Tetragonal CuGaSnTe4 from first principles

CuGaSnTe4 was built from CuAlSnSe4 (I-4) by replacing Se by Te, then replacing Al by Ga.

How was it computed?
HSE06: hybrid DFT (our DFT code), gave the structure
G0W0@HSE06: many-body GW (VASP), at the HSE06 geometry
r2SCAN: meta-GGA DFT (our DFT code), relaxed for itself

Computing times, on virtual CPUs of a shared AMD EPYC server
Method | k-points | One run
HSE06 (our DFT code) | 3×3×3 | 2.1 min on 1 CPU
r2SCAN (our DFT code) | 8×8×8 | 4.1 min on 1 CPU
HLE17 (VASP) | 8×8×8 | not given
G0W0@HSE06 (VASP) | 3×3×3 | not given
evGW@r2SCAN (VASP) | 3×3×3 | not given
One run is the wall time to compute the 7-atom cell from scratch, at fixed geometry with those k-points, plus any analysis of its bands, orbitals and charges, which differs between methods. Semilocal runs correct the energies, forces and stresses of HSE06 (our DFT code) for a coarse k-mesh, and a single run's time leaves them out.

The G0W0@HSE06 k-mesh misses a band edge, which was reached by a step of 0.15 eV along the r2SCAN bands. Spin-orbit coupling is left out of the properties listed below, though the crystal holds Te. The HSE06 k-mesh is coarse, which can put its gap about 0.05 eV off.

Where are the atoms?
data_CuGaSnTe4
_symmetry_space_group_name_H-M 'I-4'
_symmetry_Int_Tables_number 82
_cell_length_a 6.067
_cell_length_b 6.067
_cell_length_c 12.048
_cell_angle_alpha 90
_cell_angle_beta 90
_cell_angle_gamma 90
loop_
_atom_site_label
_atom_site_fract_x
_atom_site_fract_y
_atom_site_fract_z
Ga1 0 0 0.5
Cu1 0 0 0
Te1 0.2294 0.2741 0.3748
Sn1 0.5 0 0.25

What is known of its stability?
At 0 K, HSE06 finds no imaginary vibration at the zone centre.

What does the calculation predict?
Property | HSE06 | G0W0@HSE06 | r2SCAN
Band gap (eV) | 0.95 | 1.13 | 0.42
Formation energy (eV/atom) | −0.317 | n/a | −0.274
Volume per atom (Å³) | 31.67 | n/a | 31.56
Harmonic-mean electron mass (m_e) | n/a | n/a | 0.399

evGW@r2SCAN tends to overestimate gaps. The self-consistent evGW@r2SCAN in the program VASP gives a band gap of 1.05 eV. Local-orbital LDA in the program CP2K disagrees on the band gap, giving 0.00 eV. PBEsol in our DFT code disagrees on the band gap, giving 0.00 eV.